Relaxed structures: Al2B5N5As2

The amount of P in Al2B5N5As2 was varied, by putting it in place of one N atom (site 4 of 5) in cells of 56 and 14 atoms. In each cell the atoms and the lattice relaxed.

Al2B5N5As2 (R3m), relaxed in rVV10:
{"group": "R3m", "cell": {"a": 2.824, "c": 59.989}, "sites": [["Al", "3a", 0, 0, 0.1212], ["Al", "3a", 0, 0, 0.4104], ["As", "3a", 0, 0, 0.8452], ["As", "3a", 0, 0, 0.9665], ["B", "3a", 0, 0, 0.0017], ["B", "3a", 0, 0, 0.2831], ["B", "3a", 0, 0, 0.5819], ["B", "3a", 0, 0, 0.703], ["B", "3a", 0, 0, 0.8809], ["N", "3a", 0, 0, 0.0886], ["N", "3a", 0, 0, 0.2575], ["N", "3a", 0, 0, 0.3776], ["N", "3a", 0, 0, 0.5563], ["N", "3a", 0, 0, 0.6762]]}

P substituting for N (site 4 of 5) in Al2B5N5As2 (R3m), 5% P, relaxed in r2SCAN+rVV10:
{"group": "R3m", "cell": {"a": 5.646, "c": 59.464}, "sites": [["Al", "3a", 0, 0, 0.0895], ["Al", "3a", 0, 0, 0.3791], ["Al", "9b", 0.1667, 0.3335, 0.4229], ["Al", "9b", 0.1669, 0.3337, 0.7124], ["As", "3a", 0, 0, 0.5325], ["As", "3a", 0, 0, 0.6552], ["As", "9b", 0.1669, 0.3338, 0.8666], ["As", "9b", 0.1787, 0.3574, 0.9897], ["B", "3a", 0, 0, 0.2166], ["B", "3a", 0, 0, 0.4978], ["B", "3a", 0, 0, 0.6199], ["B", "3a", 0, 0, 0.7968], ["B", "3a", 0, 0, 0.9152], ["B", "9b", 0.0004, 0.5002, 0.7968], ["B", "9b", 0.0022, 0.5011, 0.9181], ["B", "9b", 0.0043, 0.5021, 0.2161], ["B", "9b", 0.1669, 0.3338, 0.8313], ["B", "9b", 0.1843, 0.3686, 0.9539], ["N", "3a", 0, 0, 0.1221], ["N", "3a", 0, 0, 0.2424], ["N", "3a", 0, 0, 0.4115], ["N", "3a", 0, 0, 0.8235], ["N", "9b", 0.0001, 0.5001, 0.4114], ["N", "9b", 0.0005, 0.5002, 0.8234], ["N", "9b", 0.0042, 0.5021, 0.2417], ["N", "9b", 0.0059, 0.503, 0.9441], ["N", "9b", 0.1668, 0.3335, 0.4555], ["P", "3a", 0, 0, 0.9461]]}

P substituting for N (site 4 of 5) in Al2B5N5As2 (R3m), 5% P, relaxed in rVV10:
{"group": "R3m", "cell": {"a": 5.712, "c": 60.162}, "sites": [["Al", "3a", 0, 0, 0.1206], ["Al", "3a", 0, 0, 0.4103], ["Al", "9b", 0.0001, 0.5001, 0.4102], ["Al", "9b", 0.0005, 0.5002, 0.1207], ["As", "3a", 0, 0, 0.845], ["As", "3a", 0, 0, 0.9675], ["As", "9b", 0.0004, 0.5002, 0.9667], ["As", "9b", 0.0219, 0.5109, 0.8439], ["B", "3a", 0, 0, 0.0022], ["B", "3a", 0, 0, 0.2835], ["B", "3a", 0, 0, 0.5848], ["B", "3a", 0, 0, 0.703], ["B", "3a", 0, 0, 0.8804], ["B", "9b", 0.0004, 0.5002, 0.0019], ["B", "9b", 0.0344, 0.5172, 0.8797], ["B", "9b", 0.1669, 0.3337, 0.0364], ["B", "9b", 0.168, 0.3359, 0.9154], ["B", "9b", 0.1687, 0.3373, 0.6173], ["N", "3a", 0, 0, 0.0882], ["N", "3a", 0, 0, 0.2578], ["N", "3a", 0, 0, 0.3777], ["N", "3a", 0, 0, 0.6764], ["N", "9b", 0.0002, 0.5001, 0.3777], ["N", "9b", 0.1667, 0.3334, 0.4216], ["N", "9b", 0.1669, 0.3338, 0.0099], ["N", "9b", 0.1685, 0.337, 0.5919], ["N", "9b", 0.17, 0.3401, 0.8895], ["P", "3a", 0, 0, 0.5541]]}

P substituting for N (site 4 of 5) in Al2B5N5As2 (R3m), 20% P, relaxed in r2SCAN+rVV10:
14
Lattice="-1.4522 2.5152 0 1.4522 2.5152 0 -1.4522 -0.8384 -20.1387" pbc="T T T"
As 0 1.677 -18.247
B -1.452 2.515 -17.322
N -1.452 2.515 -15.784
B -1.452 0.838 -15.268
P -1.452 0.838 -13.314
B 0 1.677 -12.586
As 0 1.677 -10.526
Al -1.452 2.515 -7.192
N -1.452 2.515 -5.273
Al 0 3.354 -4.616
N 0 3.354 -2.695
B 0 1.677 -2.214
N 0 1.677 -0.653
B -1.452 2.515 -0.176

P substituting for N (site 4 of 5) in Al2B5N5As2 (R3m), 20% P, relaxed in rVV10:
14
Lattice="-1.4697 2.5456 0 1.4697 2.5456 0 -1.4697 -0.8485 -20.3971" pbc="T T T"
As 0 1.697 -18.479
B -1.47 2.546 -17.547
N -1.47 2.546 -16
B -1.47 0.849 -15.472
P -1.47 0.849 -13.509
B 0 1.697 -12.788
As 0 1.697 -10.69
Al -1.47 2.546 -7.258
N -1.47 2.546 -5.315
Al 0 3.394 -4.657
N 0 3.394 -2.716
B 0 1.697 -2.226
N 0 1.697 -0.656
B -1.47 2.546 -0.171
